Relaxed structures: YMn2B2

Films of YMn2B2 with (100) faces were cut to different thicknesses. Each has the bulk's composition, and bare surfaces. Indices refer to the conventional cell of the ordered crystal (I4/mmm). The in-plane lattice was held at the bulk's, and all atoms relaxed.

The (100) surface of YMn2B2 (I4/mmm), 3.4 Å film, spin-polarized, relaxed in PBEsol:
10
Lattice="9.8183 0 0 0 3.4281 0 0 0 14.714" pbc="T T F"
Y 4.909 1.714 5.968
Mn 2.045 0 6.612
Mn 7.773 0 6.612
B 0.899 1.714 7.17
B 8.92 1.714 7.17
B 4.011 0 7.544
B 5.808 0 7.544
Mn 2.864 1.714 8.102
Mn 6.954 1.714 8.102
Y 0 0 8.746

The (100) surface of YMn2B2 (I4/mmm), 5.1 Å film, spin-polarized, relaxed in PBEsol:
15
Lattice="9.8183 0 0 0 3.4281 0 0 0 16.428" pbc="T T F"
Y 4.909 1.714 6.484
Mn 2.323 0 6.57
Mn 7.495 0 6.57
B 0.94 1.714 6.652
B 8.879 1.714 6.652
Y 0 0 8.214
B 3.917 0 8.214
B 5.901 0 8.214
Mn 2.447 1.714 8.214
Mn 7.371 1.714 8.214
B 0.94 1.714 9.777
B 8.879 1.714 9.777
Mn 2.323 0 9.858
Mn 7.495 0 9.858
Y 4.909 1.714 9.944

The (100) surface of YMn2B2 (I4/mmm), 6.9 Å film, spin-polarized, relaxed in PBEsol:
20
Lattice="9.8183 0 0 0 3.4281 0 0 0 18.142" pbc="T T F"
Mn 2.095 0 6.392
Mn 7.723 0 6.392
Y 4.909 1.714 6.518
B 0.852 1.714 6.721
B 8.966 1.714 6.721
B 3.419 0 8.094
B 6.399 0 8.094
Mn 2.356 1.714 8.1
Mn 7.463 1.714 8.1
Y 0 0 8.482
Y 4.909 1.714 9.66
Mn 2.553 0 10.042
Mn 7.265 0 10.042
B 1.49 1.714 10.048
B 8.329 1.714 10.048
B 4.057 0 11.421
B 5.761 0 11.421
Y 0 0 11.624
Mn 2.814 1.714 11.75
Mn 7.005 1.714 11.75
